Relaxed structures: WRhNi6

Films of WRhNi6 with (100) faces were cut to different thicknesses. Each has the bulk's composition, and bare surfaces. Indices refer to the conventional cell of the ordered crystal (I4/mmm). On the tetragonal axes of the simpler crystal in which Rh and W aren't told apart, (100) is of the type {110}. The in-plane lattice was held at the bulk's, and all atoms relaxed.

The (100) surface of WRhNi6 (I4/mmm), 3.6 Å film, spin-polarized, relaxed in PBEsol:
16
Lattice="13.7629 0 0 0 3.6436 0 0 0 14.8218" pbc="T T F"
Rh 0 1.822 6.188
Ni 1.914 0 6.363
Ni 11.849 0 6.363
Ni 3.589 1.822 6.593
Ni 10.174 1.822 6.593
Ni 5.168 0 6.824
Ni 8.595 0 6.824
W 6.881 1.822 6.994
W 0 0 7.827
Ni 1.714 1.822 7.998
Ni 12.049 1.822 7.998
Ni 3.293 0 8.228
Ni 10.47 0 8.228
Ni 4.967 1.822 8.459
Ni 8.796 1.822 8.459
Rh 6.881 0 8.634

The (100) surface of WRhNi6 (I4/mmm), 5.5 Å film, spin-polarized, relaxed in PBEsol:
24
Lattice="13.7629 0 0 0 3.6436 0 0 0 16.6436" pbc="T T F"
Ni 5.165 0 6.536
Ni 8.598 0 6.536
Rh 0 1.822 6.548
W 6.881 1.822 6.475
Ni 3.5 1.822 6.619
Ni 10.263 1.822 6.619
Ni 1.859 0 6.652
Ni 11.904 0 6.652
W 0 0 8.322
Ni 3.536 0 8.322
Rh 6.881 0 8.322
Ni 10.227 0 8.322
Ni 1.846 1.822 8.322
Ni 5.187 1.822 8.322
Ni 8.576 1.822 8.322
Ni 11.917 1.822 8.322
Ni 1.859 0 9.992
Ni 11.904 0 9.992
Ni 3.5 1.822 10.025
Ni 10.263 1.822 10.025
Ni 5.165 0 10.107
Ni 8.598 0 10.107
Rh 0 1.822 10.096
W 6.881 1.822 10.168

The (100) surface of WRhNi6 (I4/mmm), 7.3 Å film, spin-polarized, relaxed in PBEsol:
32
Lattice="13.7629 0 0 0 3.6436 0 0 0 18.4654" pbc="T T F"
Rh 0 1.822 6.372
Ni 1.951 0 6.567
Ni 5.167 0 6.635
Ni 8.596 0 6.635
Ni 11.812 0 6.567
W 6.881 1.822 6.637
Ni 3.567 1.822 6.676
Ni 10.196 1.822 6.676
W 0 0 8.026
Ni 1.791 1.822 8.239
Ni 11.972 1.822 8.239
Ni 3.507 0 8.368
Rh 6.881 0 8.404
Ni 10.256 0 8.368
Ni 5.166 1.822 8.45
Ni 8.596 1.822 8.45
Ni 1.715 0 10.015
Ni 12.048 0 10.015
Rh 0 1.822 10.061
Ni 3.375 1.822 10.098
Ni 10.388 1.822 10.098
Ni 5.091 0 10.227
Ni 8.672 0 10.227
W 6.881 1.822 10.44
W 0 0 11.829
Ni 3.314 0 11.79
Ni 10.449 0 11.79
Ni 1.714 1.822 11.831
Ni 12.049 1.822 11.831
Ni 4.931 1.822 11.899
Ni 8.832 1.822 11.899
Rh 6.881 0 12.094

The (100) surface of WRhNi6 (I4/mmm), 9.1 Å film, spin-polarized, relaxed in PBEsol:
40
Lattice="13.7629 0 0 0 3.6436 0 0 0 20.2872" pbc="T T F"
Rh 0 1.822 6.514
W 6.881 1.822 6.506
Ni 1.879 0 6.64
Ni 5.121 0 6.559
Ni 8.642 0 6.559
Ni 11.884 0 6.64
Ni 3.47 1.822 6.636
Ni 10.293 1.822 6.636
W 0 0 8.213
Rh 6.881 0 8.275
Ni 1.808 1.822 8.34
Ni 5.141 1.822 8.326
Ni 8.622 1.822 8.326
Ni 11.955 1.822 8.34
Ni 3.487 0 8.37
Ni 10.276 0 8.37
Ni 1.769 0 10.144
Ni 5.133 0 10.144
Ni 8.63 0 10.144
Ni 11.994 0 10.144
Rh 0 1.822 10.144
Ni 3.427 1.822 10.144
W 6.881 1.822 10.144
Ni 10.336 1.822 10.144
Ni 3.487 0 11.917
Ni 10.276 0 11.917
Ni 1.808 1.822 11.947
Ni 11.955 1.822 11.947
Rh 6.881 0 12.013
Ni 5.141 1.822 11.961
Ni 8.622 1.822 11.961
W 0 0 12.074
Ni 1.879 0 13.647
Ni 11.884 0 13.647
Ni 5.121 0 13.728
Ni 8.642 0 13.728
Ni 3.47 1.822 13.651
Ni 10.293 1.822 13.651
Rh 0 1.822 13.773
W 6.881 1.822 13.781
